Relaxed structures: GeTe

In GeTe, every Ge atom was replaced by Sn or Pb. Each began in the structure of GeTe, and the atoms and the lattice relaxed within its symmetry.

SnTe (Fm-3m), held on the lattice of GeTe, relaxed in PBEsol (Quantum ESPRESSO):
{"group": "Fm-3m", "cell": {"a": 5.902}, "sites": [["Sn", "4a", 0, 0, 0], ["Te", "4b", 0, 0, 0.5]]}

SnTe (Fm-3m), held on the lattice of GeTe, relaxed in LDA (GPAW):
{"group": "Fm-3m", "cell": {"a": 5.846}, "sites": [["Sn", "4a", 0, 0, 0], ["Te", "4b", 0, 0, 0.5]]}
